Crystal record: B3N2Sb (P63/mmc)

This crystal was modelled from B3N2P (P63/mmc; itself made from BN by substitution) by replacing P by Sb.

How was it computed?
rVV10: plane-wave DFT (Quantum ESPRESSO), gave the structure
HSE06: hybrid DFT (our DFT code), at the rVV10 geometry
LDA: plane-wave DFT (VASP), relaxed for itself

Computing times, on virtual CPUs of a shared Intel Xeon (Granite Rapids) server
Method | k-points | One run
rVV10 (Quantum ESPRESSO) | 10×10×1 | not given
LDA (VASP) | 10×10×1 | not given
r2SCAN (our DFT code) | 10×10×1 | 22 s on 1 CPU
HSE06 (our DFT code) | 6×6×1 | 90 s on 1 CPU
One run is the wall time to compute the 12-atom cell from scratch, at fixed geometry with those k-points, plus any analysis of its bands, orbitals and charges, which differs between methods.

A machine-learned potential finds that this structure, once disturbed, distorts and gains at least 1171 meV per atom. The geometry comes from the rVV10 functional, which tends to make lattice constants too large, by up to about 3%.

Where are the atoms?
The crystal is hexagonal (P63/mmc). Its primitive cell in extended XYZ format, in Å:
12
Lattice="3.1474 0 0 -1.5737 2.7257 0 0 0 20.1515" pbc="T T T"
B 0 0 18.525
B 0 0 15.114
B 0 0 5.038
B 0 0 1.627
B 0 0 11.702
B 0 0 8.449
N 0 1.817 18.527
N 1.574 0.909 1.625
N 1.574 0.909 8.451
N 0 1.817 11.701
Sb 1.574 0.909 15.114
Sb 0 1.817 5.038

What does the calculation predict?
Method | Band gap (eV) | Formation energy (eV/atom) | Volume per atom (Å³)
rVV10 | 0.00 | 1.421 | 14.41
HSE06 | 0.32 | n/a | n/a
LDA | 0.00 | n/a | 13.11

It has no band gap in rVV10.

What is known of its stability?
At 0 K, rVV10 in our DFT code finds it unstable, with imaginary vibration at the zone centre (down to 461i cm⁻¹). In rVV10 it is unstable against its elements.